Computed properties of Au2CuSn (Pmm2)

Au2CuSn was derived from Ag2CuSn (Pmm2; itself made from Ag3Sn by substitution) by replacing Ag by Au.

How was it computed?
VASP relaxed the cell in PBEsol, with PBE PAW potentials (Cu, Sn_d, Au), a 500 eV cutoff, Gaussian smearing of 0.1 eV. A copy was also relaxed with the machine-learned potential MACE-MPA-0.

Computing times, on virtual CPUs of a shared server
Method | k-points | One run
PBEsol (VASP) | 8×7×8 | 2.3 min on 4 CPUs
r2SCAN+rVV10 (VASP) | 8×7×8 | 6.4 min on 12 CPUs
MACE-MPA-0 | n/a | under 1 s on 1 CPU
One run is the wall time to compute the 8-atom cell from scratch, at fixed geometry with those k-points, plus any analysis of its bands, orbitals and charges, which differs between methods.

A machine-learned potential finds that this structure, once disturbed, distorts and gains at least 8 meV per atom. The density of states is a broadened average over interpolated bands, and can be 20% or more from the value at the Fermi level itself.

What does the calculation predict?
Property | PBEsol | MACE-MPA-0
Formation energy (eV/atom) | −0.044 | −0.020
Volume per atom (Å³) | 17.21 | 18.35
Bulk modulus (GPa) | n/a | 83
Density of states at E_F (states/eV per atom) | 0.29 | n/a

It has no band gap in PBEsol.

What is known of its stability?
At 0 K, MACE-MPA-0 finds a vibration that is very soft or unstable.

Where are the atoms?
The crystal is orthorhombic (Pmm2). Its primitive cell in fractional coordinates:
a, b, c = 4.39, 6.111, 5.131 Å; α, β, γ = 90°, 90°, 90°
Cu 0 0.2329 0.8348
Cu 0 0.7671 0.8348
Au 0.5 0 0.6789
Au 0 0.5 0.348
Au 0.5 0.2531 0.145
Au 0.5 0.7469 0.145
Sn 0 0 0.3342
Sn 0.5 0.5 0.6793